Crystal record: WMoN2 (P-3m1)

The starting structure is that of MoN (P6_3/mmc), with half of the Mo replaced by W in one ordered arrangement.

PBEsol: plane-wave DFT (Quantum ESPRESSO), gave the structure
PET-MAD-S 1.6: machine-learned potential, relaxed for itself

Computing times, on virtual CPUs of a shared server
Method | k-points | One run
PBEsol (Quantum ESPRESSO) | 15×15×6 | 1.9 min on 1 CPU
r2SCAN (VASP) | 15×15×6 | not given
PET-MAD-S 1.6 | n/a | under 1 s on 1 CPU
One run is the wall time to compute the 4-atom cell from scratch, at fixed geometry with those k-points, plus any analysis of its bands, orbitals and charges, which differs between methods.

A machine-learned potential finds that this structure, once disturbed, distorts and gains at least 9 meV per atom. The density of states is a broadened average over interpolated bands, and can be 20% or more from the value at the Fermi level itself. The Fermi velocity is from interpolated bands, which at times puts it 10 to 20% too low.

Trigonal, P-3m1 (No. 164), with a = 2.826 Å, c = 5.700 Å
N 2d (2/3, 1/3, 0.251)
Mo 1a (0, 0, 0)
W 1b (0, 0, 1/2)

Property | Method and value
Formation energy (eV/atom) | PBEsol gives −0.526, PET-MAD-S 1.6 gives −0.411
Volume per atom (Å³) | PBEsol gives 9.86, PET-MAD-S 1.6 gives 9.98
Bulk modulus (GPa) | PET-MAD-S 1.6 gives 321
Density of states at E_F (states/eV per atom) | PBEsol gives 0.43
Mean Fermi velocity (10⁵ m/s) | PBEsol gives 7.6

It has no band gap in PBEsol, and the states at the Fermi level are mainly Mo d and W d.

At 0 K, PET-MAD-S 1.6 finds it unstable, with imaginary vibration in a supercell of 16 atoms (down to 210i cm⁻¹).